Ba2Sn2N3F3 (Cm)

This crystal was derived from Ba2Ti2N3F3 (Cm; itself made from BaTiO3 by substitution) by replacing Ti by Sn.

The geometry is from PBE (VASP, 520 eV cutoff) under symmetry constraints. Values from the machine-learned potential PET-MAD-S 1.6 follow a separate relaxation.

Computing times, on virtual CPUs of a shared server
Method | k-points | One run
PBE (VASP) | 8×8×4 | 4.6 min on 2 CPUs
r2SCAN (VASP) | 8×8×4 | 5.2 min on 6 CPUs
PET-MAD-S 1.6 | n/a | under 1 s on 1 CPU
One run is the wall time to compute the 10-atom cell from scratch, at fixed geometry with those k-points, plus any analysis of its bands, orbitals and charges, which differs between methods.

A machine-learned potential finds that this structure, once disturbed, distorts and gains at least 46 meV per atom. The relaxed crystal lies within 0.1 Å of the higher symmetry P4mm. In a test of crystals so near a higher symmetry, about one in twenty had stopped over 1 meV per atom short of its minimum. The density of states is a broadened average over interpolated bands, and can be 20% or more from the value at the Fermi level itself. In a related crystal, the density of states at E_F still moved on a denser k-mesh.

Property | Method and value
Formation energy (eV/atom) | PBE gives −1.196, PET-MAD-S 1.6 gives −1.459
Volume per atom (Å³) | PBE gives 17.34, PET-MAD-S 1.6 gives 16.57
Bulk modulus (GPa) | PET-MAD-S 1.6 gives 76
Density of states at E_F (states/eV per atom) | PBE gives 0.24

It has no band gap in PBE.

At 0 K, PET-MAD-S 1.6 finds it unstable, with imaginary vibration in a supercell of 40 atoms (down to 53i cm⁻¹).

data_Ba2Sn2N3F3
_symmetry_space_group_name_H-M 'Cm'
_symmetry_Int_Tables_number 8
_cell_length_a 6.095
_cell_length_b 6.095
_cell_length_c 9.337
_cell_angle_alpha 90
_cell_angle_beta 90.04
_cell_angle_gamma 90
loop_
_atom_site_label
_atom_site_fract_x
_atom_site_fract_y
_atom_site_fract_z
N1 0.2551 0.25 0.2388
N2 0.506 0 0.5095
F1 0.257 0.2507 0.7736
F2 0.5063 0 0.9484
Sn1 0.5051 0 0.2704
Sn2 0.5061 0 0.7203
Ba1 0.0047 0 0.0441
Ba2 0.0053 0 0.4536